Relaxed structures: Pd2CoNiO4

In Pd2CoNiO4, every Co atom was replaced by Cr, Mn or Fe. Each began in the structure of Pd2CoNiO4, and the atoms and the lattice relaxed within its symmetry.

Pd2MnNiO4 (P2/m), held on the lattice of Pd2CoNiO4, spin-polarized, relaxed in PBEsol (VASP):
{"group": "P2/m", "cell": {"a": 4.91, "b": 2.833, "c": 6.124, "beta": 105.51}, "sites": [["Mn", "1g", 0.5, 0, 0.5], ["Ni", "1f", 0, 0.5, 0.5], ["O", "2m", 0.1168, 0, 0.331], ["O", "2n", 0.4023, 0.5, 0.6706], ["Pd", "1a", 0, 0, 0], ["Pd", "1e", 0.5, 0.5, 0]]}
